Crystal record: LuVFe5Al6 (Imm2)

The starting structure is that of LuFe5Al7 (Imm2), with the Al on one of its sites replaced by V.

Method
VASP relaxed the atoms and the lattice in PBE, with PBE PAW potentials (Al, V_pv, Fe_pv, Lu_3), a 520 eV cutoff, Gaussian smearing of 0.1 eV and 6×6×6 k-points along the computed cell's own vectors. The spins are collinear and spin–orbit coupling is left out, so no moment has an orbital part. An atom's moment is the part within a sphere round it, so the atoms' moments needn't add up to the cell's. In a test, such moments on V to Ni lay typically 0.2 to 0.4 μB from measured ordered moments. In a test, a search of spin orders like the one below ended with antiparallel spins for three in four known antiferromagnets, and with parallel ones for seven in eight ferromagnets.

Computing times, on virtual CPUs of a shared Intel Xeon server
Method | k-points | Work | Runs | Total CPU time
PBE (VASP) | 6×6×6 | 1 cell of 13 atoms, relaxed | 6 | 16 h
A total includes any relaxation, mostly from another method's geometry, and further runs for band edges, spin states, other properties or references, whose cells and meshes can differ.

The PBE formation energy is against the pure elements, each relaxed by the same method, and has no fitted corrections. In a test on known compounds, such values lay typically 0.05 eV per atom from measured enthalpies, and over 0.18 in one case of ten. It doesn't show whether the crystal is stable against other compounds.

Structure
The crystal is orthorhombic, Imm2 (No. 44), with a = 4.946 Å, b = 8.630 Å, c = 8.571 Å. These and the sites are of the conventional cell, and the computed one has 13 atoms.

Element | Site | Position | Spin moment in PBE (μB)
Al | 2a | 0, 0, 0.6566 | −0.01
Al | 4d | 0, 0.3438, 0.9900 | −0.02
Al | 2b | 0, 1/2, 0.2773 | −0.02
Al | 4d | 0, 0.2888, 0.5044 | −0.03
V | 2a | 0, 0, 0.3421 | −0.96
Fe | 8e | 0.2456, 0.2472, 0.2487 | 1.55
Fe | 2b | 1/2, 0, 0.2311 | 1.94
Lu | 2a | 0, 0, 0.0082 | −0.14

Results
Net spin moment of the 13-atom cell: PBE gives 6.58 μB
Formation energy: PBE gives −0.348 eV/atom
Volume: PBE gives 14.07 Å³ per atom

In PBE the state given has antiparallel spins that don't cancel, and no gap or one of under 0.1 eV. Its spins started with sizes of 2.5 μB on V and 3 μB on Fe. The crystal was first relaxed from a start with parallel spins, and two other patterns of signs were then tried at that geometry. The first state is the one given. The nearest other had antiparallel spins that cancel, and lay 6 meV per atom of Fe or V above it. So small a difference leaves the true order open. The relaxation kept the symmetry of the atoms and their starting spins. Any distortions of under 0.02 Å were then averaged out.